Ge3S2Se (Immm)

This crystal was modelled from Pb3S2Se (Immm; itself made from PbS by substitution) by replacing Pb by Ge.

Method
We optimised the atoms and lattice with plane-wave PBEsol in our DFT code, keeping the symmetry. For comparison we relaxed it with the machine-learned potential PET-OMat-S.

Computing times, on virtual CPUs of a shared Intel Xeon (Granite Rapids) server
Method | k-points | One run
PBEsol (our DFT code) | 7×7×7 | 43 s on 1 CPU
r2SCAN (our DFT code) | 7×7×7 | 3.5 min on 1 CPU
PBE0 (VASP) | 4×4×4 | not given
PET-OMat-S | n/a | under 1 s on 1 CPU
One run is the wall time to compute the 6-atom cell from scratch, at fixed geometry with those k-points, plus any analysis of its bands, orbitals and charges, which differs between methods.

A machine-learned potential finds that this structure, once disturbed, distorts and gains at least 28 meV per atom. The formation energy's elemental references include the S8 molecule. A review of the runs doubts the band gap from PBE0 (VASP), as the step to a band edge, which was taken from another method's bands, may not hold here.

Structure
data_Ge3S2Se
_symmetry_space_group_name_H-M 'Immm'
_symmetry_Int_Tables_number 71
_cell_length_a 3.827
_cell_length_b 5.421
_cell_length_c 11.478
_cell_angle_alpha 90
_cell_angle_beta 90
_cell_angle_gamma 90
loop_
_atom_site_label
_atom_site_fract_x
_atom_site_fract_y
_atom_site_fract_z
S1 0.5 0 0.1649
Se1 0 0.5 0
Ge1 0 0 0
Ge2 0 0 0.3266

Ge has 4 S at 2.67 to 2.71 and 2 Se at 2.71 to 2.76 Å.

Properties
Property | Method and value
Formation energy (eV/atom) | PBEsol gives −0.263, PET-OMat-S gives −0.196
Volume per atom (Å³) | PBEsol gives 19.84, PET-OMat-S gives 21.02
Highest TO phonon at Γ (cm⁻¹) | PBEsol gives 212, PET-OMat-S gives 193

It has no band gap in PBEsol.

Stability
The polar vibrations of monochalcogenides of Ge, Sn or Pb are sensitive to the pseudopotential, the basis and, with a narrow gap or none, the k-mesh. Under one functional, two programs can differ on them by tens of cm⁻¹, and even on whether the cell is stable, so a difference between methods needn't come from the functional. At 0 K, PBEsol finds it unstable, with imaginary vibration at the zone centre (down to 97i cm⁻¹).